Relaxed structures: PtCu3

Films of PtCu3 with (311) faces were cut to different thicknesses. Each has the bulk's composition, and bare surfaces. The in-plane lattice was held at the bulk's, and all atoms relaxed.

The (311) surface of PtCu3 (Pm-3m), 4.4 Å film, relaxed in r2SCAN (VASP):
16
Lattice="5.2168 0 0 -2.6084 8.651 0 0 0 16.3137" pbc="T T F"
Pt 0 6.306 6.551
Cu 2.608 6.426 6.572
Cu 1.319 1.985 6.775
Cu 3.898 1.985 6.775
Pt 2.608 4.067 7.437
Cu 0 3.976 7.484
Cu -1.303 8.257 7.572
Cu 1.303 8.257 7.572
Cu -1.303 5.9 8.742
Cu 1.303 5.9 8.742
Cu 2.608 1.529 8.83
Pt 0 1.438 8.876
Cu 1.29 3.52 9.539
Cu 3.927 3.52 9.539
Cu 2.608 7.73 9.742
Pt 0 7.851 9.763

The (311) surface of PtCu3 (Pm-3m), 4.4 Å film, relaxed in PBEsol (Quantum ESPRESSO):
16
Lattice="5.1807 0 0 -2.5903 8.5911 0 0 0 16.3137" pbc="T T F"
Pt 0 6.241 6.574
Cu 2.59 6.368 6.577
Cu 1.307 1.965 6.749
Cu 3.874 1.965 6.749
Cu 0 3.928 7.511
Pt 2.59 4.027 7.453
Cu -1.298 8.201 7.562
Cu 1.298 8.201 7.562
Cu 2.59 1.539 8.802
Cu -1.298 5.858 8.752
Cu 1.298 5.858 8.752
Pt 0 1.44 8.86
Cu 1.284 3.502 9.565
Cu 3.897 3.502 9.565
Cu 2.59 7.69 9.737
Pt 0 7.817 9.74

The (311) surface of PtCu3 (Pm-3m), 5.5 Å film, relaxed in r2SCAN (VASP):
20
Lattice="5.2168 0 0 -2.6084 8.651 0 0 0 17.4183" pbc="T T F"
Cu 1.321 1.977 6.613
Cu 3.896 1.977 6.613
Pt 0 6.316 6.584
Cu 2.608 6.392 6.614
Pt 2.608 3.976 7.479
Cu 0 3.947 7.555
Cu -1.301 8.271 7.602
Cu 1.301 8.271 7.602
Pt 0 1.573 8.709
Cu 2.608 1.573 8.709
Cu -1.304 5.898 8.709
Cu 1.304 5.898 8.709
Cu 1.307 3.526 9.816
Cu 3.91 3.526 9.816
Pt 0 7.821 9.939
Cu 2.608 7.849 9.864
Cu 1.321 1.169 10.805
Cu 3.896 1.169 10.805
Cu 0 5.405 10.804
Pt 2.608 5.481 10.834

The (311) surface of PtCu3 (Pm-3m), 5.5 Å film, relaxed in PBEsol (Quantum ESPRESSO):
20
Lattice="5.1807 0 0 -2.5903 8.5911 0 0 0 17.4183" pbc="T T F"
Cu 1.312 1.953 6.611
Cu 3.868 1.953 6.611
Pt 0 6.257 6.589
Cu 2.59 6.346 6.61
Pt 2.59 3.949 7.481
Cu 0 3.909 7.556
Cu -1.29 8.208 7.609
Cu 1.29 8.208 7.609
Pt 0 1.562 8.709
Cu 2.59 1.562 8.709
Cu -1.295 5.858 8.709
Cu 1.295 5.858 8.709
Cu 1.3 3.507 9.809
Cu 3.88 3.507 9.809
Pt 0 7.766 9.937
Cu 2.59 7.806 9.863
Cu 1.312 1.171 10.807
Cu 3.868 1.171 10.807
Cu 0 5.369 10.809
Pt 2.59 5.458 10.829

The (311) surface of PtCu3 (Pm-3m), 6.6 Å film, relaxed in r2SCAN (VASP):
24
Lattice="5.2168 0 0 -2.6084 8.651 0 0 0 18.5229" pbc="T T F"
Cu 1.327 1.986 6.608
Cu 3.89 1.986 6.608
Pt 0 6.297 6.637
Cu 2.608 6.367 6.631
Pt 2.608 3.98 7.518
Cu 0 3.931 7.555
Cu -1.312 8.268 7.553
Cu 1.312 8.268 7.553
Pt 0 1.529 8.698
Cu 2.608 1.575 8.706
Cu -1.316 5.893 8.77
Cu 1.316 5.893 8.77
Cu 1.316 3.544 9.753
Cu 3.901 3.544 9.753
Pt 0 7.909 9.825
Cu 2.608 7.863 9.817
Cu 1.312 1.169 10.97
Cu 3.905 1.169 10.97
Cu 0 5.507 10.967
Pt 2.608 5.458 11.005
Pt 0 3.141 11.885
Cu 2.608 3.071 11.892
Cu -1.327 7.452 11.915
Cu 1.327 7.452 11.915

The (311) surface of PtCu3 (Pm-3m), 6.6 Å film, relaxed in PBEsol (Quantum ESPRESSO):
24
Lattice="5.1807 0 0 -2.5903 8.5911 0 0 0 18.5229" pbc="T T F"
Cu 1.313 1.965 6.614
Cu 3.867 1.965 6.614
Pt 0 6.235 6.646
Cu 2.59 6.324 6.626
Pt 2.59 3.956 7.518
Cu 0 3.891 7.568
Cu -1.301 8.209 7.55
Cu 1.301 8.209 7.55
Pt 0 1.515 8.711
Cu 2.59 1.569 8.706
Cu -1.31 5.852 8.77
Cu 1.31 5.852 8.77
Cu 1.31 3.52 9.753
Cu 3.871 3.52 9.753
Cu 2.59 7.803 9.817
Pt 0 7.857 9.812
Cu 1.301 1.163 10.972
Cu 3.88 1.163 10.972
Pt 2.59 5.416 11.005
Cu 0 5.481 10.955
Cu 2.59 3.048 11.897
Pt 0 3.137 11.877
Cu -1.313 7.407 11.909
Cu 1.313 7.407 11.909
